Crystal record: LuMoSi (P4/nmm)

This crystal was modelled from LaMoSi (P4/nmm; itself made from LaMnSi by substitution) by replacing La by Lu.

Method
VASP relaxed the cell in PBEsol, with PBE PAW potentials (Si, Mo_sv, Lu), a 500 eV cutoff, Gaussian smearing of 0.1 eV. A copy was also relaxed with the machine-learned potential SevenNet-0.

Computing times, on virtual CPUs of a shared server
Method | k-points | One run
PBEsol (VASP) | 9×9×5 | 62 s on 2 CPUs
revTPSS (VASP) | 9×9×5 | 11 min on 2 CPUs
SevenNet-0 | n/a | under 1 s on 1 CPU
One run is the wall time to compute the 6-atom cell from scratch, at fixed geometry with those k-points, plus any analysis of its bands, orbitals and charges, which differs between methods.

A machine-learned potential finds that this structure, once disturbed, distorts and gains at least 8 meV per atom. The density of states is a broadened average over interpolated bands, and can be 20% or more from the value at the Fermi level itself.

Structure
The crystal is tetragonal (P4/nmm). Its primitive cell in POSCAR format:
LuMoSi
1.0
0 3.8054 0
0 0 -3.8054
-7.4147 0 0
Si Mo Lu
2 2 2
Direct
0 0.5 0.2432
0.5 0 0.7568
0 0 0
0.5 0.5 0
0 0.5 0.6428
0.5 0 0.3572

Stability
At 0 K, SevenNet-0 finds no imaginary vibration in a supercell of 24 atoms.

Properties
Formation energy (eV/atom): PBEsol gives −0.576, SevenNet-0 gives −0.636
Volume per atom (Å³): PBEsol gives 17.90, SevenNet-0 gives 18.58
Bulk modulus (GPa): SevenNet-0 gives 124
Density of states at E_F (states/eV per atom): PBEsol gives 0.69

It has no band gap in PBEsol, and the states at the Fermi level are mainly Mo d and Lu d.